Crystal record: SrAsP2 (P-1)

SrAsP2 was derived from BaP3 (C2/m) by replacing 33.3% of the P by As in an ordered pattern, then replacing Ba by Sr.

How was it computed?
The geometry is from HSE06 (VASP, 520 eV cutoff) under symmetry constraints. Single-point runs followed with G0W0@r2SCAN (VASP). Values from r2SCAN (VASP) follow a separate relaxation.

Computing times, on virtual CPUs of a shared AMD EPYC server
Method | k-points | One run
HSE06 (VASP) | 2×2×3 | not given
r2SCAN (VASP) | 4×4×6 | not given
GLLB-SC (GPAW) | 4×4×6 | 2.8 min on 2 CPUs
TASK (GPAW) | 4×4×6 | 4.3 min on 2 CPUs
B1WC (VASP) | 2×2×3 | not given
G0W0@r2SCAN (VASP) | 3×3×4 | not given
evGW0@PBEsol (VASP) | 3×2×4 | not given
One run is the wall time to compute the 8-atom cell from scratch, at fixed geometry with those k-points, plus any analysis of its bands, orbitals and charges, which differs between methods. Semilocal runs correct the energies, forces and stresses of HSE06 (VASP) for a coarse k-mesh, and a single run's time leaves them out.

The G0W0@r2SCAN k-mesh misses a band edge, which was reached by a step of 0.08 eV along the r2SCAN bands. The formation energy's elemental references include orthorhombic P. The HSE06 k-mesh is coarse, which can put its gap about 0.1 eV off.

Where are the atoms?
Triclinic, P-1 (No. 2), with a = 4.641 Å, b = 6.824 Å, c = 7.010 Å, α = 99.7°, β = 109.2°, γ = 109.2°
P 2i (0.409, 0.599, 0.407), 2i (0.631, 0.168, 0.362)
As 2i (0.883, 0.344, 0.167)
Sr 2i (0.130, 0.168, 0.810)

What is known of its stability?
At 0 K, PBEsol in the program VASP finds no imaginary vibration at the zone centre.

What does the calculation predict?
Property | HSE06 | G0W0@r2SCAN | r2SCAN
Band gap (eV) | 1.11 | 1.21 | 0.73
Formation energy (eV/atom) | −0.690 | n/a | −0.743
Volume per atom (Å³) | 23.52 | n/a | 23.73
Bulk modulus (GPa) | 47 | n/a | 48
Harmonic-mean electron mass (m_e) | n/a | n/a | 0.359
Harmonic-mean hole mass (m_e) | n/a | n/a | 0.47

In HSE06 the gap is indirect. The self-consistent evGW0@PBEsol in the program VASP gives a band gap of 1.06 eV. PBEsol in the program VASP disagrees on the band gap, giving 0.23 eV. LDA in the program Quantum ESPRESSO disagrees on the band gap, giving 0.37 eV.